Relaxed structures: La2Fe2CoPtB4

A uniaxial stress strained La2Fe2CoPtB4 along [001]. Positive strain is tensile. Indices refer to the conventional cell of the ordered crystal (C222). On the tetragonal axes of the simpler crystal in which Pt and Co aren't told apart, [001] is of the type <110>. The atoms and the rest of the lattice relaxed, so that the only stress is the imposed one.

La2Fe2CoPtB4 (C222), relaxed in PBEsol:
{"group": "C222", "cell": {"a": 5.213, "b": 10.073, "c": 5.216}, "sites": [["B", "8l", 0.2371, 0.4175, 0.2375], ["Co", "2b", 0, 0.5, 0], ["Fe", "2a", 0, 0, 0], ["Fe", "2c", 0, 0.5, 0.5], ["La", "4k", 0.25, 0.25, 0.7562], ["Pt", "2d", 0, 0, 0.5]]}

La2Fe2CoPtB4 (C222), -1.5% uniaxial strain along [001], relaxed in r2SCAN:
{"group": "C222", "cell": {"a": 5.263, "b": 10.269, "c": 5.176}, "sites": [["B", "8l", 0.2365, 0.4203, 0.2371], ["Co", "2b", 0, 0.5, 0], ["Fe", "2a", 0, 0, 0], ["Fe", "2c", 0, 0.5, 0.5], ["La", "4k", 0.25, 0.25, 0.7554], ["Pt", "2d", 0, 0, 0.5]]}

La2Fe2CoPtB4 (C222), -1.5% uniaxial strain along [001], relaxed in PBEsol:
{"group": "C222", "cell": {"a": 5.224, "b": 10.128, "c": 5.138}, "sites": [["B", "8l", 0.2369, 0.4168, 0.2376], ["Co", "2b", 0, 0.5, 0], ["Fe", "2a", 0, 0, 0], ["Fe", "2c", 0, 0.5, 0.5], ["La", "4k", 0.25, 0.25, 0.7555], ["Pt", "2d", 0, 0, 0.5]]}

La2Fe2CoPtB4 (C222), -1.5% uniaxial strain along [001], relaxed in HSE06:
{"group": "C222", "cell": {"a": 5.286, "b": 10.077, "c": 5.197}, "sites": [["B", "8l", 0.236, 0.4245, 0.2368], ["Co", "2b", 0, 0.5, 0], ["Fe", "2a", 0, 0, 0], ["Fe", "2c", 0, 0.5, 0.5], ["La", "4k", 0.25, 0.25, 0.7565], ["Pt", "2d", 0, 0, 0.5]]}

La2Fe2CoPtB4 (C222), -0.75% uniaxial strain along [001], relaxed in r2SCAN:
{"group": "C222", "cell": {"a": 5.258, "b": 10.242, "c": 5.216}, "sites": [["B", "8l", 0.2366, 0.4206, 0.2371], ["Co", "2b", 0, 0.5, 0], ["Fe", "2a", 0, 0, 0], ["Fe", "2c", 0, 0.5, 0.5], ["La", "4k", 0.25, 0.25, 0.7558], ["Pt", "2d", 0, 0, 0.5]]}

La2Fe2CoPtB4 (C222), -0.75% uniaxial strain along [001], relaxed in PBEsol:
{"group": "C222", "cell": {"a": 5.219, "b": 10.1, "c": 5.177}, "sites": [["B", "8l", 0.237, 0.4171, 0.2375], ["Co", "2b", 0, 0.5, 0], ["Fe", "2a", 0, 0, 0], ["Fe", "2c", 0, 0.5, 0.5], ["La", "4k", 0.25, 0.25, 0.7559], ["Pt", "2d", 0, 0, 0.5]]}

La2Fe2CoPtB4 (C222), -0.75% uniaxial strain along [001], relaxed in HSE06:
{"group": "C222", "cell": {"a": 5.279, "b": 10.058, "c": 5.237}, "sites": [["B", "8l", 0.2361, 0.4248, 0.2368], ["Co", "2b", 0, 0.5, 0], ["Fe", "2a", 0, 0, 0], ["Fe", "2c", 0, 0.5, 0.5], ["La", "4k", 0.25, 0.25, 0.7568], ["Pt", "2d", 0, 0, 0.5]]}

La2Fe2CoPtB4 (C222), +0.75% uniaxial strain along [001], relaxed in r2SCAN:
{"group": "C222", "cell": {"a": 5.247, "b": 10.19, "c": 5.294}, "sites": [["B", "8l", 0.2368, 0.4213, 0.237], ["Co", "2b", 0, 0.5, 0], ["Fe", "2a", 0, 0, 0], ["Fe", "2c", 0, 0.5, 0.5], ["La", "4k", 0.25, 0.25, 0.7565], ["Pt", "2d", 0, 0, 0.5]]}

La2Fe2CoPtB4 (C222), +0.75% uniaxial strain along [001], relaxed in PBEsol:
{"group": "C222", "cell": {"a": 5.208, "b": 10.047, "c": 5.255}, "sites": [["B", "8l", 0.2372, 0.0822, 0.2625], ["Co", "2d", 0, 0, 0.5], ["Fe", "2a", 0, 0, 0], ["Fe", "2c", 0, 0.5, 0.5], ["La", "4k", 0.25, 0.25, 0.7434], ["Pt", "2b", 0, 0.5, 0]]}

La2Fe2CoPtB4 (C222), +0.75% uniaxial strain along [001], relaxed in HSE06:
{"group": "C222", "cell": {"a": 5.264, "b": 10.022, "c": 5.316}, "sites": [["B", "8l", 0.2363, 0.0746, 0.2633], ["Co", "2d", 0, 0, 0.5], ["Fe", "2a", 0, 0, 0], ["Fe", "2c", 0, 0.5, 0.5], ["La", "4k", 0.25, 0.25, 0.7426], ["Pt", "2b", 0, 0.5, 0]]}

La2Fe2CoPtB4 (C222), +1.5% uniaxial strain along [001], relaxed in r2SCAN:
{"group": "C222", "cell": {"a": 5.241, "b": 10.166, "c": 5.334}, "sites": [["B", "8l", 0.2369, 0.0783, 0.2631], ["Co", "2d", 0, 0, 0.5], ["Fe", "2a", 0, 0, 0], ["Fe", "2c", 0, 0.5, 0.5], ["La", "4k", 0.25, 0.25, 0.7432], ["Pt", "2b", 0, 0.5, 0]]}

La2Fe2CoPtB4 (C222), +1.5% uniaxial strain along [001], relaxed in PBEsol:
{"group": "C222", "cell": {"a": 5.202, "b": 10.022, "c": 5.294}, "sites": [["B", "8l", 0.2373, 0.4182, 0.2374], ["Co", "2b", 0, 0.5, 0], ["Fe", "2a", 0, 0, 0], ["Fe", "2c", 0, 0.5, 0.5], ["La", "4k", 0.25, 0.25, 0.757], ["Pt", "2d", 0, 0, 0.5]]}

La2Fe2CoPtB4 (C222), +1.5% uniaxial strain along [001], relaxed in HSE06:
{"group": "C222", "cell": {"a": 5.257, "b": 10.005, "c": 5.355}, "sites": [["B", "8l", 0.2364, 0.4257, 0.2367], ["Co", "2b", 0, 0.5, 0], ["Fe", "2a", 0, 0, 0], ["Fe", "2c", 0, 0.5, 0.5], ["La", "4k", 0.25, 0.25, 0.7577], ["Pt", "2d", 0, 0, 0.5]]}

La2Fe2CoPtB4 (C222), +1.5% uniaxial strain along [001], other dimensions held, relaxed in r2SCAN:
{"group": "C222", "cell": {"a": 5.252, "b": 10.216, "c": 5.334}, "sites": [["B", "8l", 0.2369, 0.0778, 0.263], ["Co", "2d", 0, 0, 0.5], ["Fe", "2a", 0, 0, 0], ["Fe", "2c", 0, 0.5, 0.5], ["La", "4k", 0.25, 0.25, 0.7433], ["Pt", "2b", 0, 0.5, 0]]}

La2Fe2CoPtB4 (C222), +1.5% uniaxial strain along [001], other dimensions held, relaxed in PBEsol:
{"group": "C222", "cell": {"a": 5.213, "b": 10.073, "c": 5.294}, "sites": [["B", "8l", 0.2373, 0.4188, 0.2374], ["Co", "2b", 0, 0.5, 0], ["Fe", "2a", 0, 0, 0], ["Fe", "2c", 0, 0.5, 0.5], ["La", "4k", 0.25, 0.25, 0.7569], ["Pt", "2d", 0, 0, 0.5]]}

La2Fe2CoPtB4 (C222), +1.5% uniaxial strain along [001], other dimensions held, relaxed in HSE06:
{"group": "C222", "cell": {"a": 5.272, "b": 10.039, "c": 5.355}, "sites": [["B", "8l", 0.2364, 0.4262, 0.2368], ["Co", "2b", 0, 0.5, 0], ["Fe", "2a", 0, 0, 0], ["Fe", "2c", 0, 0.5, 0.5], ["La", "4k", 0.25, 0.25, 0.7576], ["Pt", "2d", 0, 0, 0.5]]}
